Relaxed structures: W2IrNi

In W2IrNi, every Ir atom was replaced by Al, Rh or Pt. Each began in the structure of W2IrNi, and the atoms and the lattice relaxed within its symmetry.

W2IrNi (Pmm2), relaxed in r2SCAN (our DFT code):
{"group": "Pmm2", "cell": {"a": 2.726, "b": 4.349, "c": 4.753}, "sites": [["Ir", "1d", 0.5, 0.5, 0.8277], ["Ni", "1c", 0.5, 0, 0.491], ["W", "1a", 0, 0, 0.9994], ["W", "1b", 0, 0.5, 0.3457]]}

W2IrNi (Pmm2), relaxed in PBEsol (our DFT code):
{"group": "Pmm2", "cell": {"a": 2.718, "b": 4.336, "c": 4.73}, "sites": [["Ir", "1d", 0.5, 0.5, 0.8284], ["Ni", "1c", 0.5, 0, 0.4911], ["W", "1a", 0, 0, 0.9986], ["W", "1b", 0, 0.5, 0.3457]]}

W2IrNi (Pmm2), relaxed in optB86b-vdW (VASP):
{"group": "Pmm2", "cell": {"a": 2.732, "b": 4.354, "c": 4.756}, "sites": [["Ir", "1d", 0.5, 0.5, 0.828], ["Ni", "1c", 0.5, 0, 0.491], ["W", "1a", 0, 0, 0.9996], ["W", "1b", 0, 0.5, 0.3452]]}

W2IrNi (Pmm2), relaxed in r2SCAN+rVV10 (our DFT code):
{"group": "Pmm2", "cell": {"a": 2.719, "b": 4.338, "c": 4.739}, "sites": [["Ir", "1d", 0.5, 0.5, 0.8277], ["Ni", "1c", 0.5, 0, 0.4913], ["W", "1a", 0, 0, 0.9991], ["W", "1b", 0, 0.5, 0.3456]]}

W2IrNi (Pmm2), relaxed in MS-B86bl (VASP):
{"group": "Pmm2", "cell": {"a": 2.72, "b": 4.343, "c": 4.733}, "sites": [["Ir", "1d", 0.5, 0.5, 0.8286], ["Ni", "1c", 0.5, 0, 0.4917], ["W", "1a", 0, 0, 0.998], ["W", "1b", 0, 0.5, 0.3455]]}

W2IrNi (Pmm2), relaxed in HSE06 (our DFT code):
{"group": "Pmm2", "cell": {"a": 2.716, "b": 4.332, "c": 4.746}, "sites": [["Ir", "1d", 0.5, 0.5, 0.8268], ["Ni", "1c", 0.5, 0, 0.4922], ["W", "1a", 0, 0, 0.9979], ["W", "1b", 0, 0.5, 0.3469]]}

W2IrNi (Pmm2), relaxed in HISS (our DFT code):
{"group": "Pmm2", "cell": {"a": 2.708, "b": 4.316, "c": 4.731}, "sites": [["Ir", "1d", 0.5, 0.5, 0.8267], ["Ni", "1c", 0.5, 0, 0.4928], ["W", "1a", 0, 0, 0.997], ["W", "1b", 0, 0.5, 0.3473]]}

W2IrNi (Pmm2), relaxed in optB88-vdW (SIESTA):
{"group": "Pmm2", "cell": {"a": 2.749, "b": 4.377, "c": 4.788}, "sites": [["Ir", "1d", 0.5, 0.5, 0.8275], ["Ni", "1c", 0.5, 0, 0.4907], ["W", "1a", 0, 0, 0.0001], ["W", "1b", 0, 0.5, 0.3456]]}

W2AlNi (Pmm2), unstable to distortion according to a learned potential, relaxed in PBEsol (our DFT code):
{"group": "Pmm2", "cell": {"a": 2.717, "b": 4.379, "c": 4.74}, "sites": [["Al", "1d", 0.5, 0.5, 0.8097], ["Ni", "1c", 0.5, 0, 0.5227], ["W", "1a", 0, 0, 0.013], ["W", "1b", 0, 0.5, 0.3184]]}

W2AlNi (Pmm2), unstable to distortion according to a learned potential, relaxed in optB86b-vdW (VASP):
{"group": "Pmm2", "cell": {"a": 2.728, "b": 4.394, "c": 4.769}, "sites": [["Al", "1d", 0.5, 0.5, 0.8078], ["Ni", "1c", 0.5, 0, 0.5247], ["W", "1a", 0, 0, 0.015], ["W", "1b", 0, 0.5, 0.3164]]}

W2AlNi (Pmm2), unstable to distortion according to a learned potential, relaxed in r2SCAN+rVV10 (our DFT code):
{"group": "Pmm2", "cell": {"a": 2.722, "b": 4.377, "c": 4.753}, "sites": [["Al", "1d", 0.5, 0.5, 0.8081], ["Ni", "1c", 0.5, 0, 0.5248], ["W", "1a", 0, 0, 0.0136], ["W", "1b", 0, 0.5, 0.3173]]}

W2AlNi (Pmm2), unstable to distortion according to a learned potential, relaxed in HSE06 (our DFT code):
{"group": "Pmm2", "cell": {"a": 2.752, "b": 4.363, "c": 4.741}, "sites": [["Al", "1d", 0.5, 0.5, 0.8078], ["Ni", "1c", 0.5, 0, 0.5254], ["W", "1a", 0, 0, 0.013], ["W", "1b", 0, 0.5, 0.3175]]}

W2AlNi (Pmm2), unstable to distortion according to a learned potential, relaxed in HISS (our DFT code):
{"group": "Pmm2", "cell": {"a": 2.745, "b": 4.344, "c": 4.738}, "sites": [["Al", "1d", 0.5, 0.5, 0.8072], ["Ni", "1c", 0.5, 0, 0.5269], ["W", "1a", 0, 0, 0.0131], ["W", "1b", 0, 0.5, 0.3166]]}

W2AlNi (Pmm2), unstable to distortion according to a learned potential, relaxed in optB88-vdW (SIESTA):
{"group": "Pmm2", "cell": {"a": 2.748, "b": 4.429, "c": 4.81}, "sites": [["Al", "1d", 0.5, 0.5, 0.8065], ["Ni", "1c", 0.5, 0, 0.5255], ["W", "1a", 0, 0, 0.0162], ["W", "1b", 0, 0.5, 0.3155]]}

W2RhNi (Pmm2), relaxed in PBEsol (our DFT code):
{"group": "Pmm2", "cell": {"a": 2.694, "b": 4.324, "c": 4.721}, "sites": [["Ni", "1c", 0.5, 0, 0.4933], ["Rh", "1d", 0.5, 0.5, 0.8274], ["W", "1a", 0, 0, 0.998], ["W", "1b", 0, 0.5, 0.3451]]}

W2RhNi (Pmm2), relaxed in optB86b-vdW (VASP):
{"group": "Pmm2", "cell": {"a": 2.705, "b": 4.339, "c": 4.746}, "sites": [["Ni", "1c", 0.5, 0, 0.4937], ["Rh", "1d", 0.5, 0.5, 0.8267], ["W", "1a", 0, 0, 0.999], ["W", "1b", 0, 0.5, 0.3444]]}

W2RhNi (Pmm2), relaxed in r2SCAN+rVV10 (our DFT code):
{"group": "Pmm2", "cell": {"a": 2.694, "b": 4.327, "c": 4.733}, "sites": [["Ni", "1c", 0.5, 0, 0.4938], ["Rh", "1d", 0.5, 0.5, 0.8264], ["W", "1a", 0, 0, 0.9988], ["W", "1b", 0, 0.5, 0.3449]]}

W2RhNi (Pmm2), relaxed in HSE06 (our DFT code):
{"group": "Pmm2", "cell": {"a": 2.693, "b": 4.316, "c": 4.74}, "sites": [["Ni", "1c", 0.5, 0, 0.4937], ["Rh", "1d", 0.5, 0.5, 0.8263], ["W", "1a", 0, 0, 0.9976], ["W", "1b", 0, 0.5, 0.3461]]}

W2RhNi (Pmm2), relaxed in HISS (our DFT code):
{"group": "Pmm2", "cell": {"a": 2.682, "b": 4.302, "c": 4.727}, "sites": [["Ni", "1c", 0.5, 0, 0.494], ["Rh", "1d", 0.5, 0.5, 0.8261], ["W", "1a", 0, 0, 0.997], ["W", "1b", 0, 0.5, 0.3468]]}

W2RhNi (Pmm2), relaxed in optB88-vdW (SIESTA):
{"group": "Pmm2", "cell": {"a": 2.729, "b": 4.367, "c": 4.786}, "sites": [["Ni", "1c", 0.5, 0, 0.4929], ["Rh", "1d", 0.5, 0.5, 0.8267], ["W", "1a", 0, 0, 0], ["W", "1b", 0, 0.5, 0.3442]]}

W2PtNi (Pmm2), relaxed in optB86b-vdW (VASP):
{"group": "Pmm2", "cell": {"a": 2.701, "b": 4.378, "c": 4.843}, "sites": [["Ni", "1c", 0.5, 0, 0.4999], ["Pt", "1d", 0.5, 0.5, 0.8193], ["W", "1a", 0, 0, 0.0075], ["W", "1b", 0, 0.5, 0.3372]]}

W2PtNi (Pmm2), relaxed in r2SCAN+rVV10 (our DFT code):
{"group": "Pmm2", "cell": {"a": 2.689, "b": 4.36, "c": 4.831}, "sites": [["Ni", "1c", 0.5, 0, 0.5005], ["Pt", "1d", 0.5, 0.5, 0.8187], ["W", "1a", 0, 0, 0.0071], ["W", "1b", 0, 0.5, 0.3374]]}

W2PtNi (Pmm2), relaxed in MS-B86bl (VASP):
{"group": "Pmm2", "cell": {"a": 2.689, "b": 4.364, "c": 4.821}, "sites": [["Ni", "1c", 0.5, 0, 0.5003], ["Pt", "1d", 0.5, 0.5, 0.8199], ["W", "1a", 0, 0, 0.0055], ["W", "1b", 0, 0.5, 0.338]]}

W2PtNi (Pmm2), relaxed in HSE06 (our DFT code):
{"group": "Pmm2", "cell": {"a": 2.688, "b": 4.353, "c": 4.842}, "sites": [["Ni", "1c", 0.5, 0, 0.5024], ["Pt", "1d", 0.5, 0.5, 0.8175], ["W", "1a", 0, 0, 0.0073], ["W", "1b", 0, 0.5, 0.3366]]}

W2PtNi (Pmm2), relaxed in HISS (our DFT code):
{"group": "Pmm2", "cell": {"a": 2.678, "b": 4.336, "c": 4.831}, "sites": [["Ni", "1c", 0.5, 0, 0.5032], ["Pt", "1d", 0.5, 0.5, 0.8171], ["W", "1a", 0, 0, 0.0068], ["W", "1b", 0, 0.5, 0.3367]]}

W2PtNi (Pmm2), relaxed in optB88-vdW (SIESTA):
{"group": "Pmm2", "cell": {"a": 2.724, "b": 4.406, "c": 4.874}, "sites": [["Ni", "1c", 0.5, 0, 0.4991], ["Pt", "1d", 0.5, 0.5, 0.8192], ["W", "1a", 0, 0, 0.0083], ["W", "1b", 0, 0.5, 0.3371]]}

W2AlNi (Pmm2), held on the lattice of W2IrNi, relaxed in r2SCAN (our DFT code):
{"group": "Pmm2", "cell": {"a": 2.727, "b": 4.348, "c": 4.754}, "sites": [["Al", "1d", 0.5, 0.5, 0.8083], ["Ni", "1c", 0.5, 0, 0.5245], ["W", "1a", 0, 0, 0.013], ["W", "1b", 0, 0.5, 0.318]]}

W2AlNi (Pmm2), held on the lattice of W2IrNi, relaxed in PBEsol (our DFT code):
{"group": "Pmm2", "cell": {"a": 2.718, "b": 4.336, "c": 4.73}, "sites": [["Al", "1d", 0.5, 0.5, 0.8102], ["Ni", "1c", 0.5, 0, 0.5219], ["W", "1a", 0, 0, 0.0119], ["W", "1b", 0, 0.5, 0.3198]]}

W2AlNi (Pmm2), held on the lattice of W2IrNi, relaxed in optB86b-vdW (VASP):
{"group": "Pmm2", "cell": {"a": 2.732, "b": 4.354, "c": 4.756}, "sites": [["Al", "1d", 0.5, 0.5, 0.8084], ["Ni", "1c", 0.5, 0, 0.5239], ["W", "1a", 0, 0, 0.0138], ["W", "1b", 0, 0.5, 0.3177]]}

W2AlNi (Pmm2), held on the lattice of W2IrNi, relaxed in r2SCAN+rVV10 (our DFT code):
{"group": "Pmm2", "cell": {"a": 2.719, "b": 4.339, "c": 4.739}, "sites": [["Al", "1d", 0.5, 0.5, 0.8087], ["Ni", "1c", 0.5, 0, 0.5239], ["W", "1a", 0, 0, 0.0125], ["W", "1b", 0, 0.5, 0.3186]]}

W2AlNi (Pmm2), held on the lattice of W2IrNi, relaxed in HSE06 (our DFT code):
{"group": "Pmm2", "cell": {"a": 2.716, "b": 4.333, "c": 4.746}, "sites": [["Al", "1d", 0.5, 0.5, 0.8074], ["Ni", "1c", 0.5, 0, 0.525], ["W", "1a", 0, 0, 0.0133], ["W", "1b", 0, 0.5, 0.3181]]}

W2AlNi (Pmm2), held on the lattice of W2IrNi, relaxed in HISS (our DFT code):
{"group": "Pmm2", "cell": {"a": 2.708, "b": 4.316, "c": 4.731}, "sites": [["Al", "1d", 0.5, 0.5, 0.807], ["Ni", "1c", 0.5, 0, 0.5265], ["W", "1a", 0, 0, 0.0131], ["W", "1b", 0, 0.5, 0.3172]]}

W2AlNi (Pmm2), held on the lattice of W2IrNi, relaxed in optB88-vdW (SIESTA):
{"group": "Pmm2", "cell": {"a": 2.749, "b": 4.376, "c": 4.788}, "sites": [["Al", "1d", 0.5, 0.5, 0.8078], ["Ni", "1c", 0.5, 0, 0.5239], ["W", "1a", 0, 0, 0.0144], ["W", "1b", 0, 0.5, 0.3177]]}
